Crystal record: Mn2MoN (R-3m)

Mn2MoN was modelled from Mn2IrN (P-6m2) by replacing Ir by Mo, then relaxing it anew from a structure of space group R-3m.

Our DFT code relaxed the cell in PBEsol, with our DFT code's soft PAW datasets, plane waves to 420 eV, Gaussian smearing of 0.1 eV. That geometry also served for the hybrid HSE06 (our DFT code). A copy was also relaxed with the machine-learned potential PET-OMat-S.

Computing times, on virtual CPUs of a shared Intel Xeon server
Method | k-points | One run
PBEsol (our DFT code) | 15×15×15 | 2.2 min on 1 CPU
r2SCAN (Quantum ESPRESSO) | 15×15×15 | not given
HSE06 (our DFT code) | 12×12×12 | 60 s on 12 CPUs
RPA@PBEsol (VASP) | n/a | not given
PET-OMat-S | n/a | under 1 s on 1 CPU
PBEsol+DMFT (w2dynamics) | 16×16×16 | not given
One run is the wall time to compute the 4-atom cell from scratch, at fixed geometry with those k-points, plus any analysis of its bands, orbitals and charges, which differs between methods. The RPA's time for a cell covers about twenty starts of its program, on the primitive cell and several k-meshes, which count as one run. DMFT's k-points and times are for primitive cells, which can have fewer atoms, and one run covers its bands and all the iterations of its loop.

The formation energy's elemental references include antiferromagnetic fcc Mn. The Fermi velocity is from interpolated bands, which at times puts it 10 to 20% too low. HSE06 tends to make a metal's bands too wide and its moments too large, so a GGA is often nearer to measurement. The density of states is a broadened average over interpolated bands, and can be 20% or more from the value at the Fermi level itself. Bulk Mn2MoN (R-3m) was computed with parallel spins. At its relaxed geometry under PBEsol, the lower of two antiparallel starts ends about 25 meV per magnetic atom lower, so the moment, gap and stability given are not the ground state's.

Formation energy (eV/atom): PBEsol gives −0.154, PET-OMat-S gives −0.100
Spin moment per atom (μB): PBEsol gives 0.71, HSE06 gives 1.39
Volume per atom (Å³): PBEsol gives 10.73, PET-OMat-S gives 11.28
Bulk modulus (GPa): PET-OMat-S gives 161
Density of states at E_F (states/eV per atom): PBEsol gives 0.93, HSE06 gives 0.47
Mean Fermi velocity (10⁵ m/s): PBEsol gives 3.1

It has no band gap in PBEsol, and the states at the Fermi level are mainly Mn d and Mo d. It has none in HSE06 either. Dynamical mean-field theory (PBEsol+DMFT in w2dynamics; U = 6.8 eV and J = 0.76 eV on Mn d; U = 3.7 eV and J = 0.53 eV on Mo d; a static U of 6 eV on N p) describes the paramagnet at 600 K. Such results depend on U and J, and some true Mott insulators stay metals. The paramagnet is a metal whose quasiparticles are damped, so its mass enhancement is rough. It has a mass enhancement of 4.2 and unscreened d moments of up to 1.7 μB.

At 0 K, PET-OMat-S finds no imaginary vibration in a supercell of 16 atoms. In PBEsol another structure, of space group P-6m2, lies 90 meV/atom lower. The RPA's numerical error is about 5 meV per atom in a crystal with a clear gap and 15 in one without (40 in a magnetic metal), or at times three times that, so it doesn't resolve smaller differences. Its formation energies count from magnetic elements whose own energies can be 0.1 to 0.2 eV per atom off. In RPA@PBEsol (VASP), at the PBEsol geometry and so with some strain energy, this crystal's formation energy from the elements is −0.008 eV/atom.

The crystal is trigonal (R-3m). Its primitive cell in fractional coordinates:
a, b, c = 2.737, 2.737, 6.804 Å; α, β, γ = 101.6°, 101.6°, 60°
N 0.5 0.5 0.5
Mn 0.2218 0.2218 0.6655
Mn 0.7782 0.7782 0.3345
Mo 0 0 0